Relaxed structures: CaInVF6

A uniaxial stress strained CaInVF6 along [0001]. Positive strain is tensile. The atoms and the rest of the lattice relaxed, so that the only stress is the imposed one.

CaInVF6 (P312), spin-polarized, relaxed in r2SCAN+rVV10 (our DFT code):
{"group": "P312", "cell": {"a": 5.695, "c": 5.516}, "sites": [["Ca", "1a", 0, 0, 0], ["F", "6l", 0.3734, 0.058, 0.8046], ["In", "1d", "1/3", "2/3", 0.5], ["V", "1e", "2/3", "1/3", 0]]}

CaInVF6 (P312), spin-polarized, relaxed in HSEsol (our DFT code):
{"group": "P312", "cell": {"a": 5.664, "c": 5.691}, "sites": [["Ca", "1a", 0, 0, 0], ["F", "6l", 0.3742, 0.0589, 0.8118], ["In", "1d", "1/3", "2/3", 0.5], ["V", "1e", "2/3", "1/3", 0]]}

CaInVF6 (P312), -0.75% uniaxial strain along [0001], spin-polarized, relaxed in HSE06 (our DFT code) (doubtful: two programs disagree under PBEsol):
{"group": "P312", "cell": {"a": 5.734, "c": 5.797}, "sites": [["Ca", "1a", 0, 0, 0], ["F", "6l", 0.3744, 0.0603, 0.8141], ["In", "1d", "1/3", "2/3", 0.5], ["V", "1e", "2/3", "1/3", 0]]}

CaInVF6 (P312), -0.75% uniaxial strain along [0001], spin-polarized, relaxed in PBEsol (our DFT code) (doubtful: two programs disagree under PBEsol):
{"group": "P312", "cell": {"a": 5.671, "c": 5.613}, "sites": [["Ca", "1a", 0, 0, 0], ["F", "6l", 0.3738, 0.0583, 0.8067], ["In", "1d", "1/3", "2/3", 0.5], ["V", "1e", "2/3", "1/3", 0]]}

CaInVF6 (P312), -0.75% uniaxial strain along [0001], spin-polarized, relaxed in r2SCAN (our DFT code) (doubtful: two programs disagree under PBEsol):
{"group": "P312", "cell": {"a": 5.712, "c": 5.615}, "sites": [["Ca", "1a", 0, 0, 0], ["F", "6l", 0.3737, 0.0582, 0.8081], ["In", "1d", "1/3", "2/3", 0.5], ["V", "1e", "2/3", "1/3", 0]]}

CaInVF6 (P312), -0.75% uniaxial strain along [0001], spin-polarized, relaxed in r2SCAN+rVV10 (our DFT code):
{"group": "P312", "cell": {"a": 5.703, "c": 5.476}, "sites": [["Ca", "1a", 0, 0, 0], ["F", "6l", 0.3734, 0.0585, 0.8036], ["In", "1d", "1/3", "2/3", 0.5], ["V", "1e", "2/3", "1/3", 0]]}

CaInVF6 (P312), -0.75% uniaxial strain along [0001], spin-polarized, relaxed in HSEsol (our DFT code):
{"group": "P312", "cell": {"a": 5.672, "c": 5.648}, "sites": [["Ca", "1a", 0, 0, 0], ["F", "6l", 0.3742, 0.0593, 0.8107], ["In", "1d", "1/3", "2/3", 0.5], ["V", "1e", "2/3", "1/3", 0]]}

CaInVF6 (P312), -1.5% uniaxial strain along [0001], spin-polarized, relaxed in HSE06 (our DFT code) (doubtful: two programs disagree under PBEsol):
{"group": "P312", "cell": {"a": 5.742, "c": 5.753}, "sites": [["Ca", "1a", 0, 0, 0], ["F", "6l", 0.3744, 0.0607, 0.813], ["In", "1d", "1/3", "2/3", 0.5], ["V", "1e", "2/3", "1/3", 0]]}

CaInVF6 (P312), -1.5% uniaxial strain along [0001], spin-polarized, relaxed in PBEsol (our DFT code) (doubtful: two programs disagree under PBEsol):
{"group": "P312", "cell": {"a": 5.68, "c": 5.571}, "sites": [["Ca", "1a", 0, 0, 0], ["F", "6l", 0.3738, 0.0588, 0.8057], ["In", "1d", "1/3", "2/3", 0.5], ["V", "1e", "2/3", "1/3", 0]]}

CaInVF6 (P312), -1.5% uniaxial strain along [0001], spin-polarized, relaxed in r2SCAN (our DFT code) (doubtful: two programs disagree under PBEsol):
{"group": "P312", "cell": {"a": 5.72, "c": 5.572}, "sites": [["Ca", "1a", 0, 0, 0], ["F", "6l", 0.3737, 0.0587, 0.807], ["In", "1d", "1/3", "2/3", 0.5], ["V", "1e", "2/3", "1/3", 0]]}

CaInVF6 (P312), -1.5% uniaxial strain along [0001], spin-polarized, relaxed in r2SCAN+rVV10 (our DFT code):
{"group": "P312", "cell": {"a": 5.713, "c": 5.435}, "sites": [["Ca", "1a", 0, 0, 0], ["F", "6l", 0.3733, 0.0591, 0.8024], ["In", "1d", "1/3", "2/3", 0.5], ["V", "1e", "2/3", "1/3", 0]]}

CaInVF6 (P312), -1.5% uniaxial strain along [0001], spin-polarized, relaxed in HSEsol (our DFT code):
{"group": "P312", "cell": {"a": 5.681, "c": 5.606}, "sites": [["Ca", "1a", 0, 0, 0], ["F", "6l", 0.3742, 0.0596, 0.8096], ["In", "1d", "1/3", "2/3", 0.5], ["V", "1e", "2/3", "1/3", 0]]}

CaInVF6 (P312), -2.25% uniaxial strain along [0001], spin-polarized, relaxed in HSE06 (our DFT code) (doubtful: two programs disagree under PBEsol):
{"group": "P312", "cell": {"a": 5.75, "c": 5.71}, "sites": [["Ca", "1a", 0, 0, 0], ["F", "6l", 0.3744, 0.0608, 0.812], ["In", "1d", "1/3", "2/3", 0.5], ["V", "1e", "2/3", "1/3", 0]]}

CaInVF6 (P312), -2.25% uniaxial strain along [0001], spin-polarized, relaxed in r2SCAN (our DFT code) (doubtful: two programs disagree under PBEsol):
{"group": "P312", "cell": {"a": 5.729, "c": 5.53}, "sites": [["Ca", "1a", 0, 0, 0], ["F", "6l", 0.3737, 0.0592, 0.8058], ["In", "1d", "1/3", "2/3", 0.5], ["V", "1e", "2/3", "1/3", 0]]}

CaInVF6 (P312), -2.25% uniaxial strain along [0001], spin-polarized, relaxed in PBEsol (GPAW) (doubtful: two programs disagree under PBEsol):
{"group": "P312", "cell": {"a": 5.722, "c": 5.401}, "sites": [["Ca", "1a", 0, 0, 0], ["F", "6l", 0.3718, 0.0604, 0.7999], ["In", "1d", "1/3", "2/3", 0.5], ["V", "1e", "2/3", "1/3", 0]]}

CaInVF6 (P312), -2.25% uniaxial strain along [0001], spin-polarized, relaxed in r2SCAN+rVV10 (our DFT code):
{"group": "P312", "cell": {"a": 5.722, "c": 5.393}, "sites": [["Ca", "1a", 0, 0, 0], ["F", "6l", 0.3733, 0.0596, 0.8012], ["In", "1d", "1/3", "2/3", 0.5], ["V", "1e", "2/3", "1/3", 0]]}

CaInVF6 (P312), -2.25% uniaxial strain along [0001], spin-polarized, relaxed in HSEsol (our DFT code):
{"group": "P312", "cell": {"a": 5.689, "c": 5.563}, "sites": [["Ca", "1a", 0, 0, 0], ["F", "6l", 0.3742, 0.06, 0.8086], ["In", "1d", "1/3", "2/3", 0.5], ["V", "1e", "2/3", "1/3", 0]]}

CaInVF6 (P312), -2.25% uniaxial strain along [0001], other dimensions held, spin-polarized, relaxed in HSE06 (our DFT code) (doubtful: two programs disagree under PBEsol):
{"group": "P312", "cell": {"a": 5.726, "c": 5.71}, "sites": [["Ca", "1a", 0, 0, 0], ["F", "6l", 0.3742, 0.0602, 0.8115], ["In", "1d", "1/3", "2/3", 0.5], ["V", "1e", "2/3", "1/3", 0]]}

CaInVF6 (P312), -2.25% uniaxial strain along [0001], other dimensions held, spin-polarized, relaxed in PBEsol (our DFT code) (doubtful: two programs disagree under PBEsol):
{"group": "P312", "cell": {"a": 5.662, "c": 5.528}, "sites": [["Ca", "1a", 0, 0, 0], ["F", "6l", 0.3735, 0.0586, 0.8039], ["In", "1d", "1/3", "2/3", 0.5], ["V", "1e", "2/3", "1/3", 0]]}

CaInVF6 (P312), -2.25% uniaxial strain along [0001], other dimensions held, spin-polarized, relaxed in r2SCAN (our DFT code) (doubtful: two programs disagree under PBEsol):
{"group": "P312", "cell": {"a": 5.703, "c": 5.53}, "sites": [["Ca", "1a", 0, 0, 0], ["F", "6l", 0.3734, 0.0583, 0.8052], ["In", "1d", "1/3", "2/3", 0.5], ["V", "1e", "2/3", "1/3", 0]]}

CaInVF6 (P312), -2.25% uniaxial strain along [0001], other dimensions held, spin-polarized, relaxed in r2SCAN+rVV10 (our DFT code):
{"group": "P312", "cell": {"a": 5.694, "c": 5.393}, "sites": [["Ca", "1a", 0, 0, 0], ["F", "6l", 0.3731, 0.0589, 0.8005], ["In", "1d", "1/3", "2/3", 0.5], ["V", "1e", "2/3", "1/3", 0]]}

CaInVF6 (P312), -2.25% uniaxial strain along [0001], other dimensions held, spin-polarized, relaxed in HSEsol (our DFT code):
{"group": "P312", "cell": {"a": 5.664, "c": 5.563}, "sites": [["Ca", "1a", 0, 0, 0], ["F", "6l", 0.374, 0.0593, 0.808], ["In", "1d", "1/3", "2/3", 0.5], ["V", "1e", "2/3", "1/3", 0]]}
